Orthorhombic HoFe4Si2 from first principles

The starting structure is that of YRe4Si2 (P42/mnm), with Y replaced by Ho, and Re replaced by Fe.

Method
VASP relaxed the atoms and the lattice in PBE, with PBE PAW potentials (Si, Fe_pv, Ho_3), a 520 eV cutoff, Gaussian smearing of 0.1 eV and 7×4×2 k-points along the computed cell's own vectors. The spins are collinear and spin–orbit coupling is left out, so no moment has an orbital part. An atom's moment is the part within a sphere round it, so the atoms' moments needn't add up to the cell's. In a test, such moments on V to Ni lay typically 0.2 to 0.4 μB from measured ordered moments. In a test, a search of spin orders like the one below ended with antiparallel spins for three in four known antiferromagnets, and with parallel ones for seven in eight ferromagnets.

Computing times, on virtual CPUs of a shared Intel Xeon server
Method | k-points | Work | Runs | Total CPU time
PBE (VASP) | 7×4×2 | 1 cell of 28 atoms, relaxed | 11 | 45 h
A total includes any relaxation, mostly from another method's geometry, and further runs for band edges, spin states, other properties or references, whose cells and meshes can differ.

The relaxed crystal lies within 0.1 Å of the higher symmetry Pnnm. In a test of crystals so near a higher symmetry, about one in twenty had stopped over 1 meV per atom short of its minimum. The 4f electrons of Ho are frozen in the core, as in Ho³⁺, so no computed moment includes theirs. By Hund's rules the free ion has 10 μB, from spin and orbit together, and a crystal's field can lower that. The PBE formation energy is against the pure elements, each relaxed by the same method, and has no fitted corrections. In a test on known compounds, such values lay typically 0.05 eV per atom from measured enthalpies, and over 0.18 in one case of ten. It doesn't show whether the crystal is stable against other compounds.

Structure
The crystal is orthorhombic (Pmn21). Its 28-atom cell in extended XYZ format, in Å:
28
Lattice="0 0 3.7505 7.0221 0 0 0 14.2959 0" pbc="T T T"
Si 5.459 1.544 0
Si 1.542 5.606 0
Si 5.053 5.116 1.875
Si 1.948 2.03 1.875
Si 5.459 8.692 0
Si 1.542 12.754 0
Si 5.053 12.264 1.875
Si 1.948 9.178 1.875
Fe 6.42 4.633 0
Fe 4.084 1.05 1.875
Fe 2.483 0.624 0
Fe 4.595 6.5 0
Fe 5.994 2.95 1.875
Fe 1.084 4.222 1.875
Fe 0.573 2.524 0
Fe 2.909 6.089 1.875
Fe 6.42 11.781 0
Fe 4.084 8.198 1.875
Fe 2.483 7.772 0
Fe 4.595 13.648 0
Fe 5.994 10.098 1.875
Fe 1.084 11.37 1.875
Fe 0.573 9.672 0
Fe 2.909 13.237 1.875
Ho 3.506 3.58 0
Ho 7.017 14.29 1.875
Ho 3.506 10.728 0
Ho 7.017 7.142 1.875

Spin moments in μB, without the 4f electrons of Ho, in the same order of atoms:
PBE: −0.03 0.04 −0.04 −0.03 0.03 −0.04 0.04 0.03 1.29 1.27 1.53 1.76 1.53 −1.76 1.27 −1.29 −1.29 −1.27 −1.53 −1.76 −1.53 1.76 −1.27 1.29 −0.06 −0.06 0.06 0.06

Results
Net spin moment of the 28-atom cell, without the 4f electrons of Ho: PBE gives 0.00 μB
Formation energy: PBE gives −0.475 eV/atom
Volume: PBE gives 13.45 Å³ per atom

In PBE the state given has antiparallel spins that cancel, and no gap or one of under 0.1 eV. Its spins started with sizes of 3 μB on Fe. The cell was doubled to hold this order. The crystal was first relaxed from a start with parallel spins, and two other patterns of signs were then tried at that geometry. The lower lay 9 meV per atom of Fe below the first state, so it was relaxed in its turn and is the one given. The first had parallel spins, with a net moment of 15.28 μB for this cell. So small a difference leaves the true order open. The relaxation kept the symmetry of the atoms and their starting spins. Any distortions of under 0.02 Å were then averaged out. The crystal started in the space group P42/mnm and ended in Pmn21. That change may belong to this one state at 0 K, and need not be seen in a sample.